Crystal record: TaW2B4 (Immm)

The starting structure is a calculated one, made by putting other elements into a structure from the Materials Project or the Crystallography Open Database and relaxing it with the learned potential PET-OMat.

Method
We optimised the atoms and lattice with plane-wave r2SCAN in our DFT code, keeping the symmetry. For comparison we relaxed it with PBEsol (our DFT code) and the machine-learned potential SevenNet-l3i5.

Computing times, on virtual CPUs of a shared AMD EPYC server
Method | k-points | One run
r2SCAN (our DFT code) | 11×11×11 | 75 s on 1 CPU
r2SCAN (VASP) | 11×11×11 | not given
PBEsol (our DFT code) | 11×11×11 | 46 s on 1 CPU
TM (VASP) | 11×11×11 | not given
HSE06 (our DFT code) | 10×10×10 | 52 s on 8 CPUs
SevenNet-l3i5 | n/a | under 1 s on 1 CPU
One run is the wall time to compute the 7-atom cell from scratch, at fixed geometry with those k-points, plus any analysis of its bands, orbitals and charges, which differs between methods.

The density of states is a broadened average over interpolated bands, and can be 20% or more from the value at the Fermi level itself.

Structure
Orthorhombic, Immm (No. 71), with a = 3.090 Å, b = 3.202 Å, c = 13.872 Å
B 4i (0, 0, 0.4343), 4j (0, 1/2, 0.1353)
Ta 2a (0, 0, 0)
W 4j (1/2, 0, 0.1858)

Properties
Property | r2SCAN | PBEsol | SevenNet-l3i5
Formation energy (eV/atom) | −0.507 | −0.552 | −0.500
Volume per atom (Å³) | 9.80 | 9.72 | 9.92
Bulk modulus (GPa) | n/a | 345 | 328
Density of states at E_F (states/eV per atom) | 0.29 | 0.30 | n/a
Shear modulus (GPa) | n/a | 218 | 124
Debye temperature from elasticity (K) | n/a | 601 | 460
Highest phonon at Γ (cm⁻¹) | n/a | 754 | 704

It has no band gap in r2SCAN, and the states at the Fermi level are mainly W d. It has none in HSE06 either.

Stability
At 0 K, PBEsol finds no imaginary vibration at the zone centre.